Trigonal Lu2HfN3 from first principles

This crystal was derived from Y2HfN3 (P-3m1) by replacing Y by Lu.

The geometry is from r2SCAN (our DFT code, 500 eV cutoff) under symmetry constraints. Values from the hybrid HSE06 (our DFT code), PBEsol (our DFT code) and the machine-learned potential PET-OMat-S follow a separate relaxation.

Computing times, on virtual CPUs of a shared AMD EPYC server
Method | k-points | One run
r2SCAN (our DFT code) | 14×14×5 | 49 s on 1 CPU
PBEsol (our DFT code) | 14×14×5 | 41 s on 1 CPU
mTASK (VASP) | 14×14×5 | not given
r2SCAN+SOC (our DFT code) | 14×14×5 | 1.8 min on 8 CPUs
HSE06 (our DFT code) | 11×11×4 | 43 s on 6 CPUs
PET-OMat-S | n/a | under 1 s on 1 CPU
One run is the wall time to compute the 6-atom cell from scratch, at fixed geometry with those k-points, plus any analysis of its bands, orbitals and charges, which differs between methods.

HSE06 tends to make a metal's bands too wide and its moments too large, so a GGA is often nearer to measurement. The density of states is a broadened average over interpolated bands, and can be 20% or more from the value at the Fermi level itself.

{"space_group": "P-3m1 (No. 164)", "abc_angstrom": [3.282, 3.282, 8.089], "angles": [90, 90, 120], "sites": [["N", "1b", 0, 0, 0.5], ["N", "2d", 0.6667, 0.3333, 0.1548], ["Lu", "2d", 0.3333, 0.6667, 0.3323], ["Hf", "1a", 0, 0, 0]]}

Formation energy (eV/atom): r2SCAN gives −2.058, HSE06 gives −1.886, PBEsol gives −1.965, PET-OMat-S gives −1.937
Volume per atom (Å³): r2SCAN gives 12.57, HSE06 gives 12.66, PBEsol gives 12.34, PET-OMat-S gives 12.69
Bulk modulus (GPa): HSE06 gives 218, PBEsol gives 219, PET-OMat-S gives 210
Density of states at E_F (states/eV per atom): r2SCAN gives 0.16, HSE06 gives 0.14, PBEsol gives 0.17
Shear modulus (GPa): HSE06 gives 170, PBEsol gives 171, PET-OMat-S gives 155
Debye temperature from elasticity (K): HSE06 gives 520, PBEsol gives 519, PET-OMat-S gives 498
Highest phonon at Γ (cm⁻¹): r2SCAN gives 537, HSE06 gives 536, PBEsol gives 537, PET-OMat-S gives 529

It has no band gap in r2SCAN, and the states at the Fermi level are mainly Hf d and Lu d. It has none in HSE06 either.

At 0 K, r2SCAN finds no imaginary vibration at the zone centre.